Monoclinic Sc2In2Sb3F3 from first principles

This crystal was modelled from Sc2In2P3F3 (C2; itself made from In2O3 by substitution) by replacing P by Sb.

How was it computed?
We optimised the atoms and lattice with plane-wave r2SCAN in VASP, keeping the symmetry. We then ran mTASK (VASP) on the result. For comparison we relaxed it with PBEsol (VASP).

Computing times, on virtual CPUs of a shared AMD EPYC server
Method | k-points | One run
r2SCAN (VASP) | 5×5×5 | 5.2 min on 16 CPUs
PBEsol (VASP) | 5×5×5 | 3.9 min on 6 CPUs
LAK (VASP) | 5×5×5 | 17 min on 6 CPUs
mTASK (VASP) | 5×5×5 | 46 min on 6 CPUs
One run is the wall time to compute the 10-atom cell from scratch, at fixed geometry with those k-points, plus any analysis of its bands, orbitals and charges, which differs between methods.

Spin-orbit coupling is left out of the properties listed below, though the crystal holds Sb. Optical values are for the mean permittivity over polarisations, from direct transitions, broadened by 0.1 eV or more, and lack excitons, local fields and phonons. They have a k-mesh of their own, which can leave them a few per cent off. The onset of absorption is not the band gap. In tests on known crystals, it was typically 23% too low in PBEsol and 8% too low in r2SCAN. They have a k-mesh of their own (8×8×8), which can leave them a few per cent off. mTASK is a more strongly nonlocal form of the meta-GGA TASK, made for the gaps of low-dimensional materials.

Where are the atoms?
The crystal is monoclinic (C2). Its primitive cell in POSCAR format:
Sc2In2Sb3F3
1.0
3.1809 2.4748 -6.6551
-3.1809 2.4748 -6.6551
0 3.5641 6.6911
F Sb Sc In
3 3 2 2
Direct
0.0422 0.9578 0
0.6894 0.8283 0.5618
0.1717 0.3106 0.4382
0.3461 0.4436 0.0411
0.5564 0.6539 0.9589
0.1156 0.8844 0.5
0.069 0.6665 0.6721
0.3335 0.931 0.3279
0.9954 0.3193 0.8811
0.6807 0.0046 0.1189

What does the calculation predict?
Property | Method and value
Band gap (eV) | r2SCAN gives 0.00, PBEsol gives 0.00, mTASK gives 0.21
Formation energy (eV/atom) | r2SCAN gives −1.722, PBEsol gives −1.533
Volume per atom (Å³) | r2SCAN gives 25.62, PBEsol gives 24.75
Onset of strong absorption (10 per μm), in eV | mTASK gives 1.45
Reflectance at 589 nm (%) | r2SCAN gives 43.3, PBEsol gives 51.1, mTASK gives 38.1
Refractive index at 589 nm | r2SCAN gives 3.61, PBEsol gives 3.37, mTASK gives 3.52

It has no band gap in r2SCAN.

What is known of its stability?
At 0 K, the machine-learned potential PET-MAD-S 1.6+D3(BJ) finds no imaginary vibration in a supercell of 80 atoms.